Relaxed structures: B7N5P2

In B7N5P2, every B atom was replaced by Al or Ga. Each began in the structure of B7N5P2, and the atoms and the lattice relaxed within its symmetry.

B7N5P2 (I-4m2), relaxed in PBEsol (VASP):
{"group": "I-4m2", "cell": {"a": 2.738, "c": 27.364}, "sites": [["B", "2b", 0, 0, 0.5], ["B", "4e", 0, 0, 0.0636], ["B", "4e", 0, 0, 0.2187], ["B", "4e", 0, 0, 0.3733], ["N", "2c", 0, 0.5, 0.25], ["N", "4f", 0, 0.5, 0.0951], ["N", "4f", 0, 0.5, 0.5318], ["P", "4f", 0, 0.5, 0.6726]]}

Al7N5P2 (I-4m2), relaxed in PBEsol (VASP):
{"group": "I-4m2", "cell": {"a": 3.312, "c": 32.548}, "sites": [["Al", "2a", 0, 0, 0], ["Al", "4e", 0, 0, 0.1228], ["Al", "4e", 0, 0, 0.2811], ["Al", "4e", 0, 0, 0.439], ["N", "2d", 0, 0.5, 0.75], ["N", "4f", 0, 0.5, 0.0305], ["N", "4f", 0, 0.5, 0.5915], ["P", "4f", 0, 0.5, 0.1707]]}

Ga7N5P2 (I-4m2), relaxed in PBEsol (VASP):
{"group": "I-4m2", "cell": {"a": 3.383, "c": 33.068}, "sites": [["Ga", "2b", 0, 0, 0.5], ["Ga", "4e", 0, 0, 0.0629], ["Ga", "4e", 0, 0, 0.2176], ["Ga", "4e", 0, 0, 0.3733], ["N", "2c", 0, 0.5, 0.25], ["N", "4f", 0, 0.5, 0.0943], ["N", "4f", 0, 0.5, 0.5315], ["P", "4f", 0, 0.5, 0.6721]]}
